Relaxed structures: In3GaAl2N6

In In3GaAl2N6, one Ga atom in 4 was replaced by B or Si. All runs used one cell of 48 atoms, in which the atoms and the lattice relaxed.

In3GaAl2N6 (R3), relaxed in r2SCAN:
{"group": "R3", "cell": {"a": 5.759, "c": 16.409}, "sites": [["Al", "3a", 0, 0, 0.3321], ["Al", "3a", 0, 0, 0.9979], ["Ga", "3a", 0, 0, 0.6651], ["In", "9b", 0.0024, 0.3344, 0.832], ["N", "3a", 0, 0, 0.2187], ["N", "3a", 0, 0, 0.5484], ["N", "3a", 0, 0, 0.8842], ["N", "9b", 0.0008, 0.3425, 0.6992]]}

In3GaAl2N6 (R3), relaxed in PBEsol:
{"group": "R3", "cell": {"a": 5.754, "c": 16.39}, "sites": [["Al", "3a", 0, 0, 0.3324], ["Al", "3a", 0, 0, 0.9982], ["Ga", "3a", 0, 0, 0.6652], ["In", "9b", 0.0024, 0.3344, 0.8319], ["N", "3a", 0, 0, 0.2185], ["N", "3a", 0, 0, 0.5483], ["N", "3a", 0, 0, 0.884], ["N", "9b", 0.0007, 0.3417, 0.6993]]}

B substituting for Ga in In3GaAl2N6 (R3), 1 in 4, relaxed in r2SCAN:
{"group": "R3", "cell": {"a": 11.43, "c": 16.324}, "sites": [["Al", "3a", 0, 0, 0.0017], ["Al", "3a", 0, 0, 0.6668], ["Al", "9b", 0.0062, 0.5004, 0.0017], ["Al", "9b", 0.1674, 0.3385, 0.0028], ["B", "3a", 0, 0, 0.3398], ["Ga", "9b", 0.165, 0.8308, 0.668], ["In", "9b", 0.0007, 0.3336, 0.8351], ["In", "9b", 0.0015, 0.8377, 0.1725], ["In", "9b", 0.164, 0.1632, 0.4973], ["In", "9b", 0.1669, 0.1662, 0.8344], ["N", "3a", 0, 0, 0.1145], ["N", "3a", 0, 0, 0.434], ["N", "3a", 0, 0, 0.7803], ["N", "9b", 0.0001, 0.851, 0.3063], ["N", "9b", 0.0003, 0.4995, 0.1152], ["N", "9b", 0.0021, 0.5014, 0.7829], ["N", "9b", 0.0034, 0.3361, 0.9677], ["N", "9b", 0.0073, 0.837, 0.967], ["N", "9b", 0.1659, 0.8302, 0.7851], ["N", "9b", 0.1699, 0.1625, 0.6316]]}

B substituting for Ga in In3GaAl2N6 (R3), 1 in 4, relaxed in PBEsol:
{"group": "R3", "cell": {"a": 11.415, "c": 16.307}, "sites": [["Al", "3a", 0, 0, 0.0014], ["Al", "3a", 0, 0, 0.6667], ["Al", "9b", 0.0068, 0.5007, 0.0014], ["Al", "9b", 0.1678, 0.3391, 0.0025], ["B", "3a", 0, 0, 0.3387], ["Ga", "9b", 0.1649, 0.8308, 0.6679], ["In", "9b", 0.0005, 0.3335, 0.8352], ["In", "9b", 0.0015, 0.8378, 0.1728], ["In", "9b", 0.1636, 0.1628, 0.4975], ["In", "9b", 0.167, 0.6674, 0.5013], ["N", "3a", 0, 0, 0.1145], ["N", "3a", 0, 0, 0.4338], ["N", "3a", 0, 0, 0.7807], ["N", "9b", 0.0001, 0.8532, 0.3064], ["N", "9b", 0.0004, 0.4997, 0.1153], ["N", "9b", 0.0021, 0.5017, 0.7832], ["N", "9b", 0.0029, 0.3357, 0.9676], ["N", "9b", 0.0073, 0.8366, 0.9669], ["N", "9b", 0.166, 0.8301, 0.7852], ["N", "9b", 0.1702, 0.1629, 0.6315]]}

B substituting for Ga in In3GaAl2N6 (R3), 1 in 4, relaxed in HSE06:
{"group": "R3", "cell": {"a": 11.422, "c": 16.252}, "sites": [["Al", "3a", 0, 0, 0.0016], ["Al", "3a", 0, 0, 0.6668], ["Al", "9b", 0.0064, 0.5003, 0.0017], ["Al", "9b", 0.1673, 0.3387, 0.0028], ["B", "3a", 0, 0, 0.3394], ["Ga", "9b", 0.1648, 0.8306, 0.6681], ["In", "9b", 0.0007, 0.3336, 0.8349], ["In", "9b", 0.0015, 0.8378, 0.1723], ["In", "9b", 0.164, 0.1632, 0.4969], ["In", "9b", 0.1669, 0.1662, 0.8341], ["N", "3a", 0, 0, 0.1149], ["N", "3a", 0, 0, 0.4345], ["N", "3a", 0, 0, 0.7808], ["N", "9b", 0.0001, 0.8521, 0.3062], ["N", "9b", 0.0003, 0.4994, 0.1157], ["N", "9b", 0.0021, 0.5015, 0.7835], ["N", "9b", 0.0031, 0.3358, 0.9675], ["N", "9b", 0.0073, 0.8368, 0.9667], ["N", "9b", 0.1659, 0.8301, 0.7857], ["N", "9b", 0.17, 0.1627, 0.6313]]}

Si substituting for Ga in In3GaAl2N6 (R3), 1 in 4, relaxed in r2SCAN:
{"group": "R3", "cell": {"a": 11.48, "c": 16.468}, "sites": [["Al", "3a", 0, 0, 0.0011], ["Al", "3a", 0, 0, 0.6681], ["Al", "9b", 0.0017, 0.4977, 0.0026], ["Al", "9b", 0.1647, 0.3345, 0.0023], ["Ga", "9b", 0.1651, 0.8314, 0.6686], ["In", "9b", 0.0001, 0.333, 0.502], ["In", "9b", 0.0017, 0.8357, 0.168], ["In", "9b", 0.1663, 0.1657, 0.5008], ["In", "9b", 0.1667, 0.1656, 0.8347], ["N", "3a", 0, 0, 0.1139], ["N", "3a", 0, 0, 0.4413], ["N", "3a", 0, 0, 0.7809], ["N", "9b", 0.0005, 0.8462, 0.3035], ["N", "9b", 0.0011, 0.5006, 0.1153], ["N", "9b", 0.0035, 0.3368, 0.9678], ["N", "9b", 0.0068, 0.8372, 0.9673], ["N", "9b", 0.1664, 0.8324, 0.785], ["N", "9b", 0.1668, 0.3337, 0.1151], ["N", "9b", 0.1695, 0.1622, 0.6334], ["Si", "3a", 0, 0, 0.3355]]}

Si substituting for Ga in In3GaAl2N6 (R3), 1 in 4, relaxed in PBEsol:
{"group": "R3", "cell": {"a": 11.472, "c": 16.443}, "sites": [["Al", "3a", 0, 0, 0.0008], ["Al", "3a", 0, 0, 0.6679], ["Al", "9b", 0.0017, 0.4979, 0.0023], ["Al", "9b", 0.1649, 0.3346, 0.002], ["Ga", "9b", 0.1653, 0.8316, 0.6684], ["In", "9b", 0.0001, 0.333, 0.5021], ["In", "9b", 0.0016, 0.8357, 0.1682], ["In", "9b", 0.1663, 0.1658, 0.5009], ["In", "9b", 0.1667, 0.1656, 0.8349], ["N", "3a", 0, 0, 0.1141], ["N", "3a", 0, 0, 0.4416], ["N", "3a", 0, 0, 0.7812], ["N", "9b", 0.0004, 0.846, 0.3033], ["N", "9b", 0.0011, 0.5007, 0.1155], ["N", "9b", 0.0032, 0.3365, 0.9676], ["N", "9b", 0.0063, 0.8368, 0.9672], ["N", "9b", 0.1664, 0.8324, 0.7852], ["N", "9b", 0.1668, 0.8331, 0.1153], ["N", "9b", 0.1694, 0.1626, 0.6333], ["Si", "3a", 0, 0, 0.3353]]}

Si substituting for Ga in In3GaAl2N6 (R3), 1 in 4, relaxed in HSE06:
{"group": "R3", "cell": {"a": 11.477, "c": 16.395}, "sites": [["Al", "3a", 0, 0, 0.0011], ["Al", "3a", 0, 0, 0.6681], ["Al", "9b", 0.0016, 0.4975, 0.0026], ["Al", "9b", 0.1646, 0.3345, 0.0023], ["Ga", "9b", 0.1651, 0.8314, 0.6686], ["In", "9b", 0, 0.3328, 0.5017], ["In", "9b", 0.0016, 0.8357, 0.1678], ["In", "9b", 0.1662, 0.1656, 0.5005], ["In", "9b", 0.1666, 0.1657, 0.8344], ["N", "3a", 0, 0, 0.1144], ["N", "3a", 0, 0, 0.4416], ["N", "3a", 0, 0, 0.7814], ["N", "9b", 0.0005, 0.8464, 0.3031], ["N", "9b", 0.0012, 0.5007, 0.1159], ["N", "9b", 0.0033, 0.3365, 0.9676], ["N", "9b", 0.0066, 0.8371, 0.967], ["N", "9b", 0.1666, 0.8324, 0.7857], ["N", "9b", 0.1668, 0.8331, 0.1156], ["N", "9b", 0.1696, 0.1625, 0.6332], ["Si", "3a", 0, 0, 0.3353]]}
